Relaxed structures: ZrTaSiGe

Biaxial strain was applied to ZrTaSiGe in the (010) plane. Positive strain is tensile. Indices refer to the conventional cell of the ordered crystal (Pmm2). The atoms and the rest of the lattice relaxed, so that the only stress is the imposed one.

ZrTaSiGe (Pmm2), -1% biaxial strain in the (010) plane, relaxed in PBEsol (VASP):
{"group": "Pmm2", "cell": {"a": 3.687, "b": 7.717, "c": 4.725}, "sites": [["Ge", "2h", 0.5, 0.2572, 0.0361], ["Si", "2g", 0, 0.2597, 0.5332], ["Ta", "1b", 0, 0.5, 0.0795], ["Ta", "1d", 0.5, 0.5, 0.5768], ["Zr", "1a", 0, 0, 0.056], ["Zr", "1c", 0.5, 0, 0.555]]}

ZrTaSiGe (Pmm2), -0.5% biaxial strain in the (010) plane, relaxed in PBEsol (VASP):
{"group": "Pmm2", "cell": {"a": 3.706, "b": 7.678, "c": 4.749}, "sites": [["Ge", "2h", 0.5, 0.2572, 0.0366], ["Si", "2g", 0, 0.2597, 0.5338], ["Ta", "1b", 0, 0.5, 0.0798], ["Ta", "1d", 0.5, 0.5, 0.5769], ["Zr", "1a", 0, 0, 0.0547], ["Zr", "1c", 0.5, 0, 0.5538]]}

ZrTaSiGe (Pmm2), +0.5% biaxial strain in the (010) plane, relaxed in PBEsol (VASP):
{"group": "Pmm2", "cell": {"a": 3.743, "b": 7.604, "c": 4.797}, "sites": [["Ge", "2h", 0.5, 0.2572, 0.0363], ["Si", "2g", 0, 0.2596, 0.5336], ["Ta", "1b", 0, 0.5, 0.0815], ["Ta", "1d", 0.5, 0.5, 0.5779], ["Zr", "1a", 0, 0, 0.0538], ["Zr", "1c", 0.5, 0, 0.5529]]}

ZrTaSiGe (Pmm2), +1% biaxial strain in the (010) plane, relaxed in PBEsol (VASP):
{"group": "Pmm2", "cell": {"a": 3.762, "b": 7.567, "c": 4.82}, "sites": [["Ge", "2h", 0.5, 0.2572, 0.0362], ["Si", "2g", 0, 0.2596, 0.5335], ["Ta", "1b", 0, 0.5, 0.0825], ["Ta", "1d", 0.5, 0.5, 0.5785], ["Zr", "1a", 0, 0, 0.0532], ["Zr", "1c", 0.5, 0, 0.5523]]}

ZrTaSiGe (Pmm2), +1% biaxial strain in the (010) plane, other dimensions held, relaxed in PBEsol (VASP):
{"group": "Pmm2", "cell": {"a": 3.762, "b": 7.64, "c": 4.82}, "sites": [["Ge", "2h", 0.5, 0.2574, 0.0355], ["Si", "2g", 0, 0.26, 0.5323], ["Ta", "1b", 0, 0.5, 0.0828], ["Ta", "1d", 0.5, 0.5, 0.5788], ["Zr", "1a", 0, 0, 0.055], ["Zr", "1c", 0.5, 0, 0.5539]]}
